Relaxed structures: MgZnSe2

One point defect at a time was put into MgZnSe2: Zn vacancy (site 2 of 3); Zn vacancy (site 3 of 3); Se vacancy (site 4 of 6). The perfect cell has 36 atoms. Its lattice was held, and the atoms relaxed.

MgZnSe2 (P3m1), relaxed in r2SCAN (VASP):
{"group": "P3m1", "cell": {"a": 4.097, "c": 20.166}, "sites": [["Mg", "1b", "1/3", "2/3", 0.1646], ["Mg", "1b", "1/3", "2/3", 0.8313], ["Mg", "1c", "2/3", "1/3", 0.3376], ["Se", "1a", 0, 0, 0.12], ["Se", "1a", 0, 0, 0.6264], ["Se", "1b", "1/3", "2/3", 0.292], ["Se", "1b", "1/3", "2/3", 0.959], ["Se", "1c", "2/3", "1/3", 0.4652], ["Se", "1c", "2/3", "1/3", 0.7866], ["Zn", "1a", 0, 0, 0.5044], ["Zn", "1a", 0, 0, 0.9983], ["Zn", "1c", "2/3", "1/3", 0.6647]]}

A neutral Zn vacancy (site 2 of 3) in MgZnSe2 (P3m1), 36-atom cell, spin-polarized, relaxed in r2SCAN (VASP):
{"group": "P31m", "cell": {"a": 7.096, "c": 20.166}, "sites": [["Mg", "3c", 0, 0.3326, 0.6599], ["Mg", "3c", 0, 0.6659, 0.1697], ["Mg", "3c", 0, 0.6667, 0.8345], ["Se", "1a", 0, 0, 0.3746], ["Se", "1a", 0, 0, 0.8803], ["Se", "2b", "1/3", "2/3", 0.3739], ["Se", "2b", "1/3", "2/3", 0.8802], ["Se", "3c", 0, 0.3318, 0.2149], ["Se", "3c", 0, 0.3364, 0.5322], ["Se", "3c", 0, 0.6664, 0.0419], ["Se", "3c", 0, 0.6665, 0.7072], ["Zn", "1a", 0, 0, 0.0018], ["Zn", "2b", "1/3", "2/3", 0.0017], ["Zn", "2b", "1/3", "2/3", 0.4969], ["Zn", "3c", 0, 0.3338, 0.3375]]}

A neutral Zn vacancy (site 2 of 3) in MgZnSe2 (P3m1), 36-atom cell, spin-polarized, relaxed in PBEsol (VASP) (doubtful):
{"group": "P31m", "cell": {"a": 7.069, "c": 20.151}, "sites": [["Mg", "3c", 0, 0.3331, 0.8337], ["Mg", "3c", 0, 0.334, 0.1704], ["Mg", "3c", 0, 0.6667, 0.6574], ["Se", "1a", 0, 0, 0.3816], ["Se", "1a", 0, 0, 0.881], ["Se", "2b", "1/3", "2/3", 0.3737], ["Se", "2b", "1/3", "2/3", 0.8807], ["Se", "3c", 0, 0.3331, 0.7062], ["Se", "3c", 0, 0.3337, 0.0418], ["Se", "3c", 0, 0.668, 0.2167], ["Se", "3c", 0, 0.6691, 0.5293], ["Zn", "1a", 0, 0, 0.0022], ["Zn", "2b", "1/3", "2/3", 0.0018], ["Zn", "2b", "1/3", "2/3", 0.4969], ["Zn", "3c", 0, 0.6748, 0.3391]]}

A neutral Zn vacancy (site 3 of 3) in MgZnSe2 (P3m1), 36-atom cell, spin-polarized, relaxed in r2SCAN (VASP):
{"group": "P31m", "cell": {"a": 7.096, "c": 20.166}, "sites": [["Mg", "3c", 0, 0.3343, 0.6636], ["Mg", "3c", 0, 0.666, 0.1676], ["Mg", "3c", 0, 0.6793, 0.8375], ["Se", "1a", 0, 0, 0.3737], ["Se", "1a", 0, 0, 0.8915], ["Se", "2b", "1/3", "2/3", 0.3735], ["Se", "2b", "1/3", "2/3", 0.8764], ["Se", "3c", 0, 0.3323, 0.213], ["Se", "3c", 0, 0.3336, 0.5353], ["Se", "3c", 0, 0.6455, 0.0398], ["Se", "3c", 0, 0.6685, 0.7092], ["Zn", "1a", 0, 0, 0.496], ["Zn", "2b", "1/3", "2/3", 0.4959], ["Zn", "2b", "1/3", "2/3", 0.9962], ["Zn", "3c", 0, 0.3334, 0.335]]}

A neutral Zn vacancy (site 3 of 3) in MgZnSe2 (P3m1), 36-atom cell, spin-polarized, relaxed in PBEsol (VASP) (doubtful):
{"group": "P31m", "cell": {"a": 7.069, "c": 20.151}, "sites": [["Mg", "3c", 0, 0.3185, 0.8388], ["Mg", "3c", 0, 0.3337, 0.1652], ["Mg", "3c", 0, 0.6659, 0.6633], ["Se", "1a", 0, 0, 0.3731], ["Se", "1a", 0, 0, 0.8962], ["Se", "2b", "1/3", "2/3", 0.373], ["Se", "2b", "1/3", "2/3", 0.8794], ["Se", "3c", 0, 0.3318, 0.71], ["Se", "3c", 0, 0.3363, 0.0373], ["Se", "3c", 0, 0.6664, 0.5344], ["Se", "3c", 0, 0.6673, 0.213], ["Zn", "1a", 0, 0, 0.4952], ["Zn", "2b", "1/3", "2/3", 0.0004], ["Zn", "2b", "1/3", "2/3", 0.495], ["Zn", "3c", 0, 0.6665, 0.3341]]}

A neutral Se vacancy (site 4 of 6) in MgZnSe2 (P3m1), 36-atom cell, relaxed in r2SCAN (VASP):
{"group": "P31m", "cell": {"a": 7.096, "c": 20.166}, "sites": [["Mg", "1a", 0, 0, 0.169], ["Mg", "1a", 0, 0, 0.8191], ["Mg", "2b", "1/3", "2/3", 0.167], ["Mg", "2b", "1/3", "2/3", 0.8341], ["Mg", "3c", 0, 0.7016, 0.6688], ["Se", "1a", 0, 0, 0.0402], ["Se", "2b", "1/3", "2/3", 0.0376], ["Se", "2b", "1/3", "2/3", 0.7066], ["Se", "3c", 0, 0.3246, 0.8753], ["Se", "3c", 0, 0.3337, 0.3762], ["Se", "3c", 0, 0.6657, 0.2138], ["Se", "3c", 0, 0.6693, 0.5398], ["Zn", "3c", 0, 0.3298, 0.9979], ["Zn", "3c", 0, 0.3331, 0.4992], ["Zn", "3c", 0, 0.6665, 0.3367]]}

A neutral Se vacancy (site 4 of 6) in MgZnSe2 (P3m1), 36-atom cell, relaxed in PBEsol (VASP):
{"group": "P31m", "cell": {"a": 7.069, "c": 20.151}, "sites": [["Mg", "1a", 0, 0, 0.1691], ["Mg", "1a", 0, 0, 0.8173], ["Mg", "2b", "1/3", "2/3", 0.1668], ["Mg", "2b", "1/3", "2/3", 0.8341], ["Mg", "3c", 0, 0.2956, 0.6686], ["Se", "1a", 0, 0, 0.0401], ["Se", "2b", "1/3", "2/3", 0.037], ["Se", "2b", "1/3", "2/3", 0.7063], ["Se", "3c", 0, 0.3308, 0.5394], ["Se", "3c", 0, 0.3346, 0.2149], ["Se", "3c", 0, 0.6663, 0.3765], ["Se", "3c", 0, 0.6771, 0.8756], ["Zn", "3c", 0, 0.3335, 0.3373], ["Zn", "3c", 0, 0.667, 0.4991], ["Zn", "3c", 0, 0.6705, 0.9978]]}
